Relaxed structures: Zr3S2Se4

One point defect at a time was put into a sheet of Zr3S2Se4: Zr vacancy (next to 4 S and 2 Se); Se vacancy (site 2 of 2); S-on-Se antisite (site 2 of 2). The perfect cell has 27 atoms. Its lattice was held, and the atoms relaxed.

A sheet of Zr3S2Se4, relaxed in r2SCAN:
27
Lattice="8.5441 7.408 0 -10.6843 3.705 0 0 0 16.2268" pbc="T T F"
Se -2.48 1.443 6.511
Se -6.069 2.673 6.55
Se -3.193 5.148 6.511
Se -6.782 6.377 6.55
Se 3.189 6.377 6.55
Se -3.907 8.852 6.511
S -9.616 3.911 6.727
S 0.355 3.91 6.727
S -0.358 7.614 6.727
Zr -0.357 1.852 8.113
Zr -3.891 3.092 8.114
Zr -7.507 4.317 8.113
Zr 2.464 4.316 8.113
Zr -1.07 5.557 8.113
Zr -4.604 6.797 8.114
Zr 5.367 6.796 8.114
Zr 1.75 8.021 8.113
Zr -1.783 9.261 8.113
S -1.782 3.499 9.5
S -2.495 7.203 9.5
S 7.476 7.202 9.5
Se 1.767 2.261 9.716
Se -5.329 4.736 9.677
Se 4.642 4.736 9.677
Se 1.053 5.965 9.716
Se 3.929 8.44 9.677
Se 0.34 9.67 9.716

A sheet of Zr3S2Se4, relaxed in PBEsol:
27
Lattice="8.3863 7.277 0 -10.4891 3.642 0 0 0 16.2268" pbc="T T F"
Se -2.44 1.418 6.501
Se -5.951 2.629 6.53
Se -3.14 5.057 6.501
Se -6.652 6.268 6.53
Se 3.137 6.266 6.53
Se -3.841 8.697 6.501
S -9.444 3.843 6.709
S 0.344 3.841 6.709
S -0.357 7.48 6.709
Zr -0.35 1.82 8.113
Zr -3.82 3.039 8.122
Zr -7.37 4.243 8.105
Zr 2.419 4.24 8.105
Zr -1.051 5.459 8.113
Zr -4.521 6.679 8.122
Zr 5.267 6.676 8.122
Zr 1.718 7.88 8.105
Zr -1.752 9.099 8.113
S -1.746 3.438 9.518
S -2.447 7.078 9.518
S 7.342 7.076 9.518
Se 1.739 2.222 9.726
Se -5.239 4.653 9.696
Se 4.549 4.651 9.696
Se 1.038 5.862 9.726
Se 3.848 8.29 9.696
Se 0.337 9.501 9.726

A sheet of Zr3S2Se4, relaxed in r2SCAN+rVV10:
27
Lattice="8.5054 7.375 0 -10.636 3.6888 0 0 0 16.2268" pbc="T T F"
Se -2.469 1.437 6.506
Se -6.041 2.661 6.545
Se -3.179 5.125 6.506
Se -6.751 6.349 6.545
Se 3.174 6.348 6.545
Se -3.89 8.813 6.506
S -9.572 3.894 6.72
S 0.354 3.893 6.72
S -0.357 7.581 6.72
Zr -0.355 1.844 8.113
Zr -3.874 3.079 8.114
Zr -7.472 4.298 8.113
Zr 2.453 4.297 8.113
Zr -1.065 5.532 8.113
Zr -4.584 6.767 8.114
Zr 5.342 6.766 8.114
Zr 1.743 7.985 8.113
Zr -1.776 9.22 8.113
S -1.774 3.483 9.506
S -2.484 7.171 9.506
S 7.442 7.17 9.506
Se 1.759 2.251 9.72
Se -5.305 4.715 9.682
Se 4.621 4.715 9.682
Se 1.049 5.939 9.72
Se 3.911 8.402 9.682
Se 0.338 9.627 9.72

A neutral Zr vacancy (next to 4 S and 2 Se) in a sheet of Zr3S2Se4, 27-atom cell, relaxed in r2SCAN:
26
Lattice="8.5441 7.408 0 -10.6843 3.705 0 0 0 16.2268" pbc="T T F"
Se -2.461 1.446 6.297
Se -6.776 6.383 6.445
Se -6.243 2.693 6.498
Se -3.298 5.258 6.483
Se 3.028 6.294 6.499
Se -3.966 8.706 6.48
S -0.426 7.599 6.727
S 0.169 3.735 7.032
S -9.852 3.987 6.997
Zr -3.885 2.989 7.707
Zr 5.328 6.892 7.701
Zr -7.729 4.29 7.955
Zr 2.253 4.264 7.973
Zr -1.182 5.586 8.08
Zr -1.88 9.192 8.074
Zr 1.691 8.012 8.176
Zr -4.832 6.751 8.295
Se 3.948 8.443 9.446
S -2.469 7.208 9.523
S -2.467 3.841 9.673
Se 1.069 5.907 9.711
S 6.961 6.628 9.669
Se 0.327 9.741 9.703
Se -7.287 6.278 9.805
Se -4.582 4.595 9.94
Se 5.277 5.141 9.936

A neutral Zr vacancy (next to 4 S and 2 Se) in a sheet of Zr3S2Se4, 27-atom cell, relaxed in PBEsol:
26
Lattice="8.3863 7.277 0 -10.4891 3.642 0 0 0 16.2268" pbc="T T F"
Se -2.365 1.429 6.301
Se -6.65 6.283 6.442
Se -6.136 2.643 6.463
Se -3.23 5.174 6.464
Se 2.957 6.184 6.471
Se -3.887 8.55 6.461
S -0.437 7.461 6.72
S -9.681 3.938 6.987
S 0.172 3.628 7.072
Zr -3.812 2.942 7.7
Zr 5.228 6.768 7.697
Zr -7.571 4.217 7.96
Zr 2.237 4.204 8.01
Zr -1.158 5.482 8.102
Zr -1.854 9.039 8.086
Zr 1.659 7.877 8.151
Zr -4.741 6.63 8.281
Se 3.875 8.296 9.454
S -2.435 7.081 9.55
S -2.423 3.758 9.672
Se 1.058 5.822 9.733
S 6.82 6.519 9.669
Se 0.326 9.58 9.711
Se -7.111 6.168 9.835
Se -4.552 4.509 9.921
Se 5.122 5.026 9.913

A neutral Zr vacancy (next to 4 S and 2 Se) in a sheet of Zr3S2Se4, 27-atom cell, relaxed in r2SCAN+rVV10:
26
Lattice="8.5054 7.375 0 -10.636 3.6888 0 0 0 16.2268" pbc="T T F"
Se -2.441 1.441 6.289
Se -6.741 6.353 6.445
Se -6.22 2.678 6.489
Se -3.283 5.24 6.48
Se 3.012 6.267 6.488
Se -3.943 8.665 6.479
S -0.429 7.566 6.723
S 0.165 3.711 7.025
S -9.814 3.984 7.01
Zr -3.869 2.976 7.699
Zr 5.305 6.862 7.698
Zr 2.246 4.244 7.971
Zr -7.688 4.272 7.964
Zr -1.176 5.558 8.084
Zr -1.872 9.155 8.083
Zr 1.684 7.975 8.17
Zr -4.809 6.722 8.299
Se 3.931 8.405 9.446
S -2.459 7.175 9.534
S -2.453 3.811 9.671
Se 1.067 5.877 9.714
S 6.93 6.609 9.67
Se 0.33 9.696 9.711
Se -7.252 6.253 9.813
Se -4.572 4.566 9.936
Se 5.241 5.122 9.935

A neutral Se vacancy (site 2 of 2) in a sheet of Zr3S2Se4, 27-atom cell, relaxed in r2SCAN:
26
Lattice="8.5441 7.408 0 -10.6843 3.705 0 0 0 16.2268" pbc="T T F"
Se -2.599 1.42 6.441
Se -5.986 2.563 6.48
Se -3.184 5.12 6.523
Se 3.224 6.51 6.48
Se -3.909 8.881 6.523
Se -6.823 6.369 6.563
S 0.395 3.857 6.791
S -9.598 3.975 6.791
S -0.338 7.618 6.774
Zr -0.605 1.804 7.924
Zr -7.33 4.126 7.909
Zr 2.557 4.56 7.909
Zr -1.086 5.572 8.137
Zr -4.585 6.8 8.085
Zr -1.792 9.241 8.137
Zr -3.89 3.097 8.225
Zr 5.369 6.792 8.225
Zr 1.746 8.02 8.26
S -1.728 3.442 9.511
S -2.507 7.201 9.535
S 7.505 7.275 9.511
Se 4.552 4.683 9.668
Se -5.433 4.752 9.668
Se 1.103 5.87 9.726
Se 0.351 9.776 9.726
Se 3.933 8.441 9.795

A neutral Se vacancy (site 2 of 2) in a sheet of Zr3S2Se4, 27-atom cell, relaxed in PBEsol:
26
Lattice="8.3863 7.277 0 -10.4891 3.642 0 0 0 16.2268" pbc="T T F"
Se -2.566 1.393 6.45
Se -5.863 2.512 6.479
Se -3.133 5.021 6.509
Se -6.69 6.261 6.526
Se 3.175 6.407 6.479
Se -3.848 8.734 6.509
S 0.38 3.795 6.752
S -9.428 3.899 6.752
S -0.325 7.487 6.754
Zr -0.58 1.776 7.928
Zr -7.206 4.066 7.91
Zr 2.505 4.465 7.91
Zr -1.067 5.474 8.124
Zr -4.505 6.682 8.085
Zr -1.761 9.08 8.124
Zr -3.821 3.049 8.244
Zr 5.27 6.667 8.244
Zr 1.716 7.88 8.271
S -1.683 3.38 9.527
S -2.459 7.076 9.541
S 7.378 7.153 9.527
Se 4.456 4.588 9.686
Se -5.349 4.676 9.686
Se 1.083 5.758 9.736
Se 0.34 9.614 9.736
Se 3.858 8.292 9.827

A neutral Se vacancy (site 2 of 2) in a sheet of Zr3S2Se4, 27-atom cell, relaxed in r2SCAN+rVV10:
26
Lattice="8.5054 7.375 0 -10.636 3.6888 0 0 0 16.2268" pbc="T T F"
Se -2.588 1.414 6.444
Se -5.96 2.553 6.483
Se -3.172 5.095 6.519
Se 3.21 6.48 6.483
Se -3.894 8.843 6.519
Se -6.791 6.342 6.553
S 0.39 3.844 6.774
S -9.556 3.952 6.774
S -0.334 7.585 6.765
Zr -0.594 1.798 7.924
Zr -7.303 4.114 7.913
Zr 2.542 4.531 7.913
Zr -1.08 5.548 8.134
Zr -4.566 6.77 8.084
Zr -1.783 9.2 8.134
Zr -3.873 3.086 8.228
Zr 5.345 6.759 8.228
Zr 1.739 7.984 8.263
S -1.715 3.426 9.516
S -2.495 7.169 9.539
S 7.475 7.245 9.516
Se -5.41 4.734 9.673
Se 4.53 4.659 9.673
Se 1.095 5.841 9.731
Se 0.345 9.735 9.731
Se 3.915 8.403 9.801

A neutral S-on-Se antisite (site 2 of 2) in a sheet of Zr3S2Se4, 27-atom cell, relaxed in r2SCAN:
27
Lattice="8.5441 7.408 0 -10.6843 3.705 0 0 0 16.2268" pbc="T T F"
Se -2.475 1.444 6.52
Se -3.194 5.146 6.525
Se -6.768 6.38 6.542
Se -3.908 8.853 6.525
Se -6.07 2.675 6.559
Se 3.188 6.375 6.559
S -9.62 3.896 6.72
S 0.346 3.922 6.72
S -0.357 7.615 6.742
Zr -0.339 1.856 8.121
Zr -3.891 3.091 8.123
Zr -7.521 4.332 8.117
Zr 2.457 4.297 8.117
Zr -1.069 5.555 8.125
Zr -4.606 6.796 8.126
Zr 5.366 6.797 8.123
Zr 1.753 8.021 8.122
Zr -1.782 9.263 8.125
S 1.769 2.262 9.521
S -1.773 3.489 9.508
S -2.496 7.203 9.51
S 7.48 7.214 9.508
Se -5.341 4.735 9.684
Se 4.63 4.732 9.684
Se 1.061 5.954 9.723
Se 3.929 8.44 9.689
Se 0.342 9.683 9.723

A neutral S-on-Se antisite (site 2 of 2) in a sheet of Zr3S2Se4, 27-atom cell, relaxed in PBEsol:
27
Lattice="8.3863 7.277 0 -10.4891 3.642 0 0 0 16.2268" pbc="T T F"
Se -2.434 1.419 6.508
Se -5.952 2.631 6.537
Se -3.141 5.057 6.516
Se -6.637 6.271 6.525
Se 3.136 6.264 6.537
Se -3.842 8.697 6.516
S -9.449 3.828 6.704
S 0.334 3.853 6.704
S -0.357 7.48 6.724
Zr -0.335 1.823 8.122
Zr -3.821 3.038 8.129
Zr 2.412 4.222 8.111
Zr -7.383 4.258 8.111
Zr -1.049 5.459 8.126
Zr -4.523 6.678 8.134
Zr 5.266 6.677 8.129
Zr 1.721 7.881 8.112
Zr -1.751 9.101 8.126
S 1.741 2.223 9.53
S -1.74 3.428 9.526
S -2.447 7.078 9.529
S 7.343 7.088 9.526
Se -5.251 4.65 9.703
Se 4.537 4.65 9.703
Se 1.046 5.853 9.733
Se 3.847 8.29 9.707
Se 0.341 9.513 9.733

A neutral S-on-Se antisite (site 2 of 2) in a sheet of Zr3S2Se4, 27-atom cell, relaxed in r2SCAN+rVV10:
27
Lattice="8.5054 7.375 0 -10.636 3.6888 0 0 0 16.2268" pbc="T T F"
Se -2.465 1.438 6.515
Se -3.18 5.123 6.52
Se -6.738 6.352 6.538
Se -3.89 8.814 6.52
Se -6.043 2.663 6.554
Se 3.174 6.346 6.554
S -9.577 3.88 6.714
S 0.344 3.904 6.714
S -0.355 7.581 6.735
Zr -0.338 1.847 8.121
Zr -3.875 3.077 8.123
Zr -7.486 4.313 8.118
Zr 2.447 4.278 8.118
Zr -1.064 5.531 8.125
Zr -4.586 6.766 8.124
Zr 5.341 6.767 8.123
Zr 1.746 7.986 8.123
Zr -1.775 9.221 8.125
S 1.761 2.252 9.528
S -1.765 3.474 9.514
S -2.485 7.171 9.516
S 7.446 7.182 9.514
Se -5.317 4.715 9.689
Se 4.609 4.711 9.689
Se 1.056 5.928 9.728
Se 3.911 8.403 9.694
Se 0.341 9.64 9.728
